Relaxed structures: Ge3Si3N8

One point defect at a time was put into Ge3Si3N8: N vacancy (next to 2 Ge and 1 Si); N vacancy (next to 3 Ge); Ge vacancy. The perfect cell has 28 atoms. Its lattice was held, and the atoms relaxed.

A neutral N vacancy (next to 2 Ge and 1 Si) in Ge3Si3N8 (R3), 28-atom cell, spin-polarized, relaxed in PBE (VASP):
27
Lattice="-4.721 -2.7257 3.8634 0 -5.4514 -3.8634 4.721 -2.7257 3.8634" pbc="T T T"
N -0.005 -5.439 -3.505
N -0.021 -5.456 -0.619
Ge -1.226 -6.837 -0.518
Ge 1.767 -5.806 -0.477
Ge -0.618 -3.71 -0.36
Si 2.964 -8.516 0.522
Si -4.147 -6.48 0.522
N -2.418 -6.377 0.874
N 0.457 -2.839 0.936
N 2.055 -7.029 0.974
Ge 3.53 -4.095 1.454
N -2.378 -9.187 1.746
N -2.085 -1.545 1.712
N 4.446 -5.659 1.803
N -0.031 -5.413 2.257
Si 1.056 -6.801 2.429
Si -1.791 -5.755 2.418
Si 0.618 -3.736 2.431
N -2.646 -4.282 2.794
N 0.326 -8.324 2.865
N 2.327 -3.802 2.886
N -2.05 -6.945 3.674
N -0.237 -2.911 3.697
Si -3.523 -4.054 4.319
Ge 1.836 -5.927 5.062
N 0.02 -5.466 5.196
Ge -0.552 -3.75 5.314

A neutral N vacancy (next to 3 Ge) in Ge3Si3N8 (R3), 28-atom cell, spin-polarized, relaxed in PBE (VASP):
{"group": "R3", "cell": {"a": 9.442, "c": 11.59}, "sites": [["Ge", "9b", 0.0402, 0.8444, 0.7098], ["Ge", "9b", 0.0428, 0.831, 0.2072], ["N", "3a", 0, 0, 0.2173], ["N", "3a", 0, 0, 0.4754], ["N", "3a", 0, 0, 0.964], ["N", "9b", 0.0172, 0.4722, 0.7547], ["N", "9b", 0.02, 0.4759, 0.2554], ["N", "9b", 0.0252, 0.5426, 0.0159], ["N", "9b", 0.0268, 0.5393, 0.5152], ["Si", "9b", 0.038, 0.2074, 0.9581], ["Si", "9b", 0.0404, 0.2077, 0.4583]]}

A neutral Ge vacancy in Ge3Si3N8 (R3), 28-atom cell, spin-polarized, relaxed in PBE (VASP):
27
Lattice="-4.721 -2.7257 3.8634 0 -5.4514 -3.8634 4.721 -2.7257 3.8634" pbc="T T T"
N -0.009 -5.456 -3.479
N -0.054 -5.527 -0.682
Ge 1.743 -5.779 -0.5
Ge -0.586 -3.791 -0.499
Si 2.941 -8.511 0.481
Si -4.087 -6.494 0.504
Si 1.162 -1.352 0.493
N 2.032 -7.044 0.878
N 0.277 -2.844 0.902
N -2.487 -6.476 1.034
Ge -0.56 -9.16 1.408
Ge 3.538 -4.087 1.447
Ge -2.897 -3.044 1.484
N -2.392 -9.206 1.749
N 4.397 -5.676 1.734
N -2.109 -1.428 1.768
N 0.018 -5.453 2.211
Si 1.167 -6.83 2.411
Si -1.761 -5.792 2.398
Si 0.604 -3.755 2.408
N 0.366 -8.346 2.826
N 2.328 -3.691 2.795
N -2.569 -4.267 2.884
N -2.016 -6.939 3.692
N 2.308 -6.512 3.701
N -0.168 -2.908 3.692
N 0.02 -5.461 5.244
